Relaxed structures: V6WMo

One point defect at a time was put into V6WMo: V vacancy (site 2 of 3); V vacancy (site 3 of 3). The perfect cell has 32 atoms. Its lattice was held, and the atoms relaxed.

A neutral V vacancy (site 2 of 3) in V6WMo (P4/mmm), 32-atom cell, relaxed in r2SCAN:
{"group": "I4/mmm", "cell": {"a": 8.56, "c": 12.084}, "sites": [["Mo", "4d", 0, 0.5, 0.25], ["Mo", "4e", 0, 0, 0.2498], ["V", "2a", 0, 0, 0], ["V", "4c", 0, 0.5, 0], ["V", "8f", 0.25, 0.25, 0.25], ["V", "16n", 0, 0.2461, 0.3771], ["V", "16n", 0, 0.2524, 0.1274], ["W", "8h", 0.2473, 0.2473, 0]]}

A neutral V vacancy (site 2 of 3) in V6WMo (P4/mmm), 32-atom cell, relaxed in PBEsol:
{"group": "I4/mmm", "cell": {"a": 8.497, "c": 11.999}, "sites": [["Mo", "4d", 0, 0.5, 0.25], ["Mo", "4e", 0, 0, 0.2497], ["V", "2a", 0, 0, 0], ["V", "4c", 0, 0.5, 0], ["V", "8f", 0.25, 0.25, 0.25], ["V", "16n", 0, 0.2463, 0.3768], ["V", "16n", 0, 0.2522, 0.1272], ["W", "8h", 0.2476, 0.2476, 0]]}

A neutral V vacancy (site 3 of 3) in V6WMo (P4/mmm), 32-atom cell, relaxed in r2SCAN:
{"group": "Imm2", "cell": {"a": 8.56, "b": 8.56, "c": 12.084}, "sites": [["Mo", "4d", 0, 0.2398, 0.2553], ["Mo", "4d", 0, 0.2539, 0.7479], ["V", "2a", 0, 0, 0.1206], ["V", "2a", 0, 0, 0.6311], ["V", "2a", 0, 0, 0.8746], ["V", "2b", 0, 0.5, 0.1243], ["V", "2b", 0, 0.5, 0.3738], ["V", "2b", 0, 0.5, 0.6262], ["V", "2b", 0, 0.5, 0.8751], ["V", "4c", 0.2386, 0, 0.2562], ["V", "4c", 0.2443, 0.5, 0.2468], ["V", "4d", 0, 0.238, 0.4943], ["V", "4d", 0, 0.2559, 0.0028], ["V", "8e", 0.2445, 0.2444, 0.8744], ["V", "8e", 0.2494, 0.2506, 0.1254], ["W", "4c", 0.2396, 0, 0.4948], ["W", "4c", 0.246, 0.5, 0.502]]}

A neutral V vacancy (site 3 of 3) in V6WMo (P4/mmm), 32-atom cell, relaxed in PBEsol:
{"group": "Imm2", "cell": {"a": 8.497, "b": 8.497, "c": 11.999}, "sites": [["Mo", "4d", 0, 0.2409, 0.2548], ["Mo", "4d", 0, 0.2537, 0.7481], ["V", "2a", 0, 0, 0.1215], ["V", "2a", 0, 0, 0.6307], ["V", "2a", 0, 0, 0.8747], ["V", "2b", 0, 0.5, 0.1245], ["V", "2b", 0, 0.5, 0.3738], ["V", "2b", 0, 0.5, 0.626], ["V", "2b", 0, 0.5, 0.8751], ["V", "4c", 0.2395, 0, 0.2556], ["V", "4c", 0.2448, 0.5, 0.2471], ["V", "4d", 0, 0.2391, 0.4947], ["V", "4d", 0, 0.2556, 0.0026], ["V", "8e", 0.2452, 0.2451, 0.8744], ["V", "8e", 0.2494, 0.2506, 0.1254], ["W", "4c", 0.2403, 0, 0.4952], ["W", "4c", 0.2464, 0.5, 0.5019]]}
